Computed properties of IrPdNi2Si2 (P4mm)

The starting structure is a calculated one from the Open Quantum Materials Database.

We optimised the atoms and lattice with plane-wave r2SCAN in our DFT code, keeping the symmetry. For comparison we relaxed it with the hybrid HSE06 (our DFT code) and PBEsol (our DFT code).

Computing times, on virtual CPUs of a shared AMD EPYC server
Method | k-points | One run
r2SCAN (our DFT code) | 11×11×6 | 58 s on 1 CPU
r2SCAN (VASP) | 11×11×6 | not given
PBEsol (our DFT code) | 11×11×6 | 42 s on 1 CPU
r2SCAN+SOC (VASP) | 11×11×6 | not given
r2SCAN (our DFT code, second run) | 11×11×6 | 41 s on 1 CPU
HSE06 (our DFT code) | 9×9×5 | 47 s on 4 CPUs
RPA@r2SCAN (VASP) | n/a | not given
PBEsol+DMFT (w2dynamics) | 14×14×8 | not given
One run is the wall time to compute the 6-atom cell from scratch, at fixed geometry with those k-points, plus any analysis of its bands, orbitals and charges, which differs between methods. The RPA's time for a cell covers about twenty starts of its program, on the primitive cell and several k-meshes, which count as one run. DMFT's k-points and times are for primitive cells, which can have fewer atoms, and one run covers its bands and all the iterations of its loop.

The properties listed below are for a state with no moment on Ni. HSE06 tends to make a metal's bands too wide and its moments too large, so a GGA is often nearer to measurement. The density of states is a broadened average over interpolated bands, and can be 20% or more from the value at the Fermi level itself.

Property | r2SCAN | HSE06 | PBEsol
Formation energy (eV/atom) | −0.598 | −0.697 | −0.651
Volume per atom (Å³) | 12.33 | 12.21 | 12.24
Bulk modulus (GPa) | n/a | 239 | 239
Density of states at E_F (states/eV per atom) | 0.34 | 0.24 | 0.36
Shear modulus (GPa) | n/a | 79 | 77
Debye temperature from elasticity (K) | n/a | 395 | 390

It has no band gap in r2SCAN, and the states at the Fermi level are mainly Ni d and Ir d. It has none in HSE06 either. The machine-learned potential SevenNet-l3i5 disagrees on the shear modulus, giving 57 GPa. Dynamical mean-field theory (PBEsol+DMFT in w2dynamics; U = 8.5 eV and J = 0.93 eV on Ni d) describes the paramagnet at 600 K. Such results depend on U and J. The paramagnet is a Fermi liquid. It has a mass enhancement of 1.1 and no large unscreened d moment.

At 0 K, r2SCAN finds no imaginary vibration at the zone centre. The RPA's numerical error is about 5 meV per atom in a crystal with a clear gap and 15 in one without, or at times three times that, so it doesn't resolve smaller differences. Its formation energies count from magnetic elements whose own energies can be 0.1 to 0.2 eV per atom off. In RPA@r2SCAN (VASP), at the r2SCAN geometry, this crystal's formation energy from the elements is −0.520 eV/atom.

The crystal is tetragonal (P4mm). Its primitive cell in POSCAR format:
IrPdNi2Si2
1.0
3.4965 0 0
0 3.4965 0
0 0 6.0538
Si Ni Pd Ir
2 2 1 1
Direct
0 0 0.7518
0.5 0.5 0.2479
0.5 0 0.9999
0 0.5 0.9999
0.5 0.5 0.6377
0 0 0.3596